Relaxed structures: Y8As3PS4

One point defect at a time was put into Y8As3PS4: As-on-S antisite (site 1 of 2); S vacancy (site 2 of 2); As-on-S antisite (site 2 of 2). The perfect cell has 32 atoms. Its lattice was held, and the atoms relaxed.

Y8As3PS4 (R-3m), relaxed in r2SCAN:
{"group": "R-3m", "cell": {"a": 8.026, "c": 19.557}, "sites": [["As", "9d", 0, 0.5, 0.5], ["P", "3b", 0, 0, 0.5], ["S", "3a", 0, 0, 0], ["S", "9e", 0, 0.5, 0], ["Y", "6c", 0, 0, 0.2502], ["Y", "18h", 0.0051, 0.5026, 0.2491]]}

Y8As3PS4 (R-3m), relaxed in PBEsol:
{"group": "R-3m", "cell": {"a": 7.93, "c": 19.282}, "sites": [["As", "9d", 0, 0.5, 0.5], ["P", "3b", 0, 0, 0.5], ["S", "3a", 0, 0, 0], ["S", "9e", 0, 0.5, 0], ["Y", "6c", 0, 0, 0.2511], ["Y", "18h", 0.0051, 0.5025, 0.2499]]}

A neutral As-on-S antisite (site 1 of 2) in Y8As3PS4 (R-3m), 32-atom cell, relaxed in r2SCAN:
{"group": "R-3m", "cell": {"a": 8.026, "c": 39.115}, "sites": [["As", "3a", 0, 0, 0], ["As", "18h", 0.001, 0.5005, 0.2495], ["P", "6c", 0, 0, 0.2495], ["S", "3b", 0, 0, 0.5], ["S", "9d", 0, 0.5, 0.5], ["S", "9e", 0, 0.5, 0], ["Y", "6c", 0, 0, 0.1253], ["Y", "6c", 0, 0, 0.3752], ["Y", "18h", 0.004, 0.502, 0.3756], ["Y", "18h", 0.0045, 0.5023, 0.8752]]}

A neutral As-on-S antisite (site 1 of 2) in Y8As3PS4 (R-3m), 32-atom cell, relaxed in PBEsol:
{"group": "R-3m", "cell": {"a": 7.93, "c": 38.564}, "sites": [["As", "3a", 0, 0, 0], ["As", "18h", 0.0008, 0.5004, 0.2496], ["P", "6c", 0, 0, 0.2493], ["S", "3b", 0, 0, 0.5], ["S", "9d", 0, 0.5, 0.5], ["S", "9e", 0, 0.5, 0], ["Y", "6c", 0, 0, 0.1257], ["Y", "6c", 0, 0, 0.3748], ["Y", "18h", 0.0043, 0.5021, 0.8748], ["Y", "18h", 0.0056, 0.5028, 0.3754]]}

A neutral S vacancy (site 2 of 2) in Y8As3PS4 (R-3m), 32-atom cell, relaxed in r2SCAN:
{"group": "C2/m", "cell": {"a": 13.901, "b": 8.026, "c": 13.837, "beta": 109.56}, "sites": [["As", "4i", 0.2493, 0.5, 0.7482], ["As", "8j", 0.0002, 0.2494, 0.2513], ["P", "4i", 0.2495, 0, 0.7492], ["S", "2a", 0, 0, 0], ["S", "2b", 0, 0.5, 0], ["S", "2d", 0, 0.5, 0.5], ["S", "4e", 0.25, 0.25, 0], ["S", "4f", 0.25, 0.25, 0.5], ["Y", "4i", 0.1243, 0.5, 0.8741], ["Y", "4i", 0.1262, 0, 0.8716], ["Y", "4i", 0.1273, 0, 0.3771], ["Y", "4i", 0.1277, 0.5, 0.3753], ["Y", "8j", 0.1267, 0.254, 0.1275], ["Y", "8j", 0.1267, 0.2484, 0.6245]]}

A neutral S vacancy (site 2 of 2) in Y8As3PS4 (R-3m), 32-atom cell, relaxed in PBEsol:
{"group": "C2/m", "cell": {"a": 13.735, "b": 7.93, "c": 13.646, "beta": 109.6}, "sites": [["As", "4i", 0.2493, 0.5, 0.7483], ["As", "8j", 0.0002, 0.2493, 0.2513], ["P", "4i", 0.2494, 0, 0.7491], ["S", "2a", 0, 0, 0], ["S", "2b", 0, 0.5, 0], ["S", "2d", 0, 0.5, 0.5], ["S", "4e", 0.25, 0.25, 0], ["S", "4f", 0.25, 0.25, 0.5], ["Y", "4i", 0.1247, 0.5, 0.8758], ["Y", "4i", 0.1268, 0, 0.873], ["Y", "4i", 0.1277, 0, 0.3776], ["Y", "4i", 0.128, 0.5, 0.3765], ["Y", "8j", 0.1261, 0.2542, 0.1259], ["Y", "8j", 0.1267, 0.2488, 0.6241]]}

A neutral As-on-S antisite (site 2 of 2) in Y8As3PS4 (R-3m), 32-atom cell, relaxed in r2SCAN:
{"group": "C2/m", "cell": {"a": 13.901, "b": 8.026, "c": 13.837, "beta": 109.56}, "sites": [["As", "2c", 0, 0, 0.5], ["As", "4i", 0.2493, 0, 0.248], ["As", "8j", 0.0002, 0.2507, 0.7514], ["P", "4i", 0.2491, 0.5, 0.2487], ["S", "2a", 0, 0, 0], ["S", "2b", 0, 0.5, 0], ["S", "2d", 0, 0.5, 0.5], ["S", "4e", 0.25, 0.25, 0], ["S", "4f", 0.25, 0.25, 0.5], ["Y", "4i", 0.1249, 0, 0.3743], ["Y", "4i", 0.1252, 0.5, 0.8762], ["Y", "4i", 0.1265, 0.5, 0.3727], ["Y", "4i", 0.1272, 0, 0.8742], ["Y", "8j", 0.1262, 0.2539, 0.1254], ["Y", "8j", 0.1269, 0.2473, 0.6272]]}

A neutral As-on-S antisite (site 2 of 2) in Y8As3PS4 (R-3m), 32-atom cell, relaxed in PBEsol:
{"group": "C2/m", "cell": {"a": 13.735, "b": 7.93, "c": 13.646, "beta": 109.6}, "sites": [["As", "2c", 0, 0, 0.5], ["As", "4i", 0.2491, 0, 0.2475], ["As", "8j", 0.0002, 0.2505, 0.7513], ["P", "4i", 0.2492, 0.5, 0.2488], ["S", "2a", 0, 0, 0], ["S", "2b", 0, 0.5, 0], ["S", "2d", 0, 0.5, 0.5], ["S", "4e", 0.25, 0.25, 0], ["S", "4f", 0.25, 0.25, 0.5], ["Y", "4i", 0.1255, 0.5, 0.8775], ["Y", "4i", 0.1259, 0, 0.375], ["Y", "4i", 0.1269, 0.5, 0.3739], ["Y", "4i", 0.1276, 0, 0.8754], ["Y", "8j", 0.1257, 0.2541, 0.1241], ["Y", "8j", 0.127, 0.2481, 0.6265]]}
